KCoHf2F11 (C2/m)

The starting structure is that of NaZr2VF11 (C2/m), with V replaced by Co, Zr replaced by Hf, and Na replaced by K.

VASP relaxed the atoms and the lattice in PBE+U, with PBE PAW potentials (F, K_sv, Co, Hf_pv), a 520 eV cutoff, Gaussian smearing of 0.05 eV, U = 3.32 eV on Co d and 4×4×3 k-points along the computed cell's own vectors. r2SCAN was run once at that geometry, with no U, from the same starting spins. The spins are collinear and spin–orbit coupling is left out, so no moment has an orbital part. An atom's moment is the part within a sphere round it, so the atoms' moments needn't add up to the cell's. In a test, such moments on V to Ni lay typically 0.2 to 0.4 μB from measured ordered moments.

Computing times, on virtual CPUs of a shared server
Method | k-points | Work | Runs | Total CPU time
PBE+U (VASP) | 4×4×3 | 1 cell of 15 atoms, relaxed | 2 | 37 min
r2SCAN (VASP) | 4×4×3 | 1 cell of 15 atoms, fixed geometry | 1 | 76 min
A total includes any relaxation, mostly from another method's geometry, and further runs for band edges, spin states, other properties or references, whose cells and meshes can differ.

The PBE+U formation energy is against the pure elements, each relaxed by the same method but with no U on Co. It includes the fitted corrections of Wang et al. (2021) that the Materials Project uses: −0.462 eV for each F and −1.638 eV for each Co. In a test on known compounds, such values lay typically 0.05 eV per atom from measured enthalpies, and over 0.18 in one case of ten. It doesn't show whether the crystal is stable against other compounds.

The crystal is monoclinic, C2/m (No. 12), with a = 9.385 Å, b = 7.043 Å, c = 7.744 Å, β = 114.7°. These and the sites are of the conventional cell, and the computed one has 15 atoms.

Element | Site | Position | Spin moment in PBE+U (μB) | Spin moment in r2SCAN (μB)
F | 8j | 0.0289, 0.2155, 0.3223 | 0.02 | 0.02
F | 2d | 0, 1/2, 1/2 | 0.00 | 0.00
F | 4g | 0, 0.3411, 0 | 0.00 | 0.00
F | 4i | 0.2411, 0, 0.6526 | 0.02 | 0.03
F | 4i | 0.2928, 0, 0.1271 | 0.00 | 0.00
K | 2a | 0, 0, 0 | 0.00 | 0.00
Co | 2c | 0, 0, 1/2 | 2.82 | 2.80
Hf | 4i | 0.5198, 0, 0.2445 | 0.01 | 0.01

Net spin moment of the 15-atom cell: PBE+U gives 3.00 μB, r2SCAN gives 3.00 μB
Formation energy: PBE+U gives −3.690 eV/atom
Volume: PBE+U gives 15.50 Å³ per atom

In PBE+U the state given has parallel spins, and a gap at the computed k-points. Its spins started with sizes of 4 μB on Co. The crystal was relaxed from a start with parallel spins. No other order was tried, so the true one is left open. The relaxation kept the symmetry of the atoms and their starting spins. Any distortions of under 0.02 Å were then averaged out.